Relaxed structures: ZrSnTe

In ZrSnTe, one Zr atom in 8 was replaced by Hf or Pb. All runs used one cell of 24 atoms, in which the atoms and the lattice relaxed.

Hf substituting for Zr in ZrSnTe (P4/nmm), 1 in 8, relaxed in PBE (Quantum ESPRESSO):
{"group": "I4mm", "cell": {"a": 8.213, "c": 17.563}, "sites": [["Hf", "2a", 0, 0, 0.132], ["Sn", "8d", 0, 0.2499, 0.5001], ["Sn", "8d", 0, 0.25, 0.0003], ["Te", "2a", 0, 0, 0.3093], ["Te", "2a", 0, 0, 0.8093], ["Te", "4b", 0, 0.5, 0.3096], ["Te", "8c", 0.2488, 0.2488, 0.1903], ["Zr", "2a", 0, 0, 0.632], ["Zr", "4b", 0, 0.5, 0.1321], ["Zr", "8c", 0.2499, 0.2499, 0.3679]]}

Pb substituting for Zr in ZrSnTe (P4/nmm), 1 in 8, relaxed in PBE (Quantum ESPRESSO):
{"group": "I4mm", "cell": {"a": 8.293, "c": 17.817}, "sites": [["Pb", "2a", 0, 0, 0.1364], ["Sn", "8d", 0, 0.2492, 0.4999], ["Sn", "8d", 0, 0.2543, 0.9961], ["Te", "2a", 0, 0, 0.3184], ["Te", "2a", 0, 0, 0.8113], ["Te", "4b", 0, 0.5, 0.3085], ["Te", "8c", 0.2392, 0.2392, 0.6917], ["Zr", "2a", 0, 0, 0.6351], ["Zr", "4b", 0, 0.5, 0.1316], ["Zr", "8c", 0.25, 0.25, 0.367]]}
